Relaxed structures: InGa2As2Sb

In strained InGa2As2Sb, one Ga atom in 10 was replaced by Si, Zn or Ge. All runs used one cell of 30 atoms, in which the atoms and the lattice normal to the strained plane relaxed.

Si substituting for Ga in InGa2As2Sb (Cm), under -1% of biaxial strain in the (001) plane (on the ordered crystal's own axes), 1 in 10, relaxed in PBEsol:
30
Lattice="-6.2565 6.2228 2.9882 -6.279 -6.2228 -3.0338 0.0225 -8.2971 6.0221" pbc="T T T"
Sb -6.266 -6.26 -1.703
In -6.244 -8.323 0.148
In -6.283 -4.177 0.107
In -6.268 -0.003 0.15
As -8.475 -4.181 1.548
As -4.071 -4.133 1.533
As -8.484 -8.358 1.57
As -4.04 -8.273 1.575
As -8.48 -0.003 1.552
As -4.047 -0.035 1.571
Si -8.471 -10.368 2.931
Ga -4.025 -10.358 2.911
Ga -4.04 -6.177 2.935
Ga -8.483 -2.088 2.915
Ga -3.995 2.046 2.921
Ga -8.48 2.094 2.911
Ga -8.473 -6.245 2.952
Ga -4.059 -2.107 2.957
Sb -6.283 -10.371 4.303
Sb -6.248 -6.238 4.339
Sb -6.282 -2.053 4.345
Sb -6.241 2.104 4.284
As -10.321 -6.221 4.552
As -2.198 -6.157 4.6
Ga -10.259 -8.292 5.92
Ga -2.192 -8.283 5.976
In -6.257 -4.145 6.135
In -6.23 0.055 6.138
As -3.996 -4.156 7.539
As -8.473 -4.123 7.561

Zn substituting for Ga in InGa2As2Sb (Cm), under -1% of biaxial strain in the (001) plane (on the ordered crystal's own axes), 1 in 10, relaxed in PBEsol:
30
Lattice="-6.2679 6.2228 2.9925 -6.2675 -6.2228 -2.9916 -0.0004 -8.2971 5.9841" pbc="T T T"
Sb -6.273 -6.202 -1.66
In -6.257 -0.023 0.141
In -6.296 -8.28 0.167
In -6.248 -4.106 0.161
As -8.485 -8.301 1.586
As -4.066 -8.314 1.558
As -4.044 -4.154 1.583
As -8.478 -4.134 1.556
As -8.478 -0.001 1.556
As -4.055 0.02 1.562
Zn -8.516 -10.373 2.894
Ga -8.495 -6.218 2.904
Ga -4.023 -6.25 2.938
Ga -8.493 -2.07 2.932
Ga -4.011 -2.05 2.93
Ga -8.489 2.065 2.937
Ga -4.056 2.108 2.927
Ga -4.058 -10.38 2.957
Sb -6.313 -10.371 4.28
Sb -6.27 -6.216 4.314
Sb -6.254 -2.093 4.311
Sb -6.27 2.059 4.343
As -10.318 -6.226 4.557
As -2.218 -6.22 4.574
Ga -10.322 -8.315 5.914
Ga -2.228 -8.291 5.902
In -6.244 -4.154 6.175
In -6.286 -0.032 6.165
As -4.021 -4.145 7.537
As -8.474 -4.162 7.554

Ge substituting for Ga in InGa2As2Sb (Cm), under -1% of biaxial strain in the (001) plane (on the ordered crystal's own axes), 1 in 10, relaxed in PBEsol:
30
Lattice="-6.2573 6.222 2.9983 -6.2782 -6.222 -3.0405 0.021 -8.2987 6.0441" pbc="T T T"
Sb -6.275 -6.239 -1.704
In -6.242 -8.312 0.129
In -6.277 -4.178 0.133
In -6.266 0.014 0.156
As -8.479 -8.292 1.536
As -4.047 -8.284 1.572
As -8.478 -4.161 1.561
As -4.061 -4.147 1.552
As -8.482 -0.004 1.554
As -4.048 -0.018 1.576
Ga -4.013 -10.362 2.922
Ga -4.045 -6.2 2.942
Ga -8.48 -2.079 2.932
Ga -8.485 2.08 2.923
Ga -4.011 2.051 2.949
Ge -8.463 -10.37 2.951
Ga -8.474 -6.222 2.955
Ga -4.056 -2.095 2.951
Sb -6.255 2.086 4.312
Sb -6.224 -10.372 4.366
Sb -6.253 -6.236 4.351
Sb -6.271 -2.061 4.354
As -10.315 -6.224 4.568
As -2.199 -6.231 4.578
Ga -10.274 -8.284 5.956
Ga -2.2 -8.303 5.991
In -6.267 -4.146 6.155
In -6.225 0.032 6.159
As -4.056 -4.154 7.612
As -8.472 -4.143 7.593
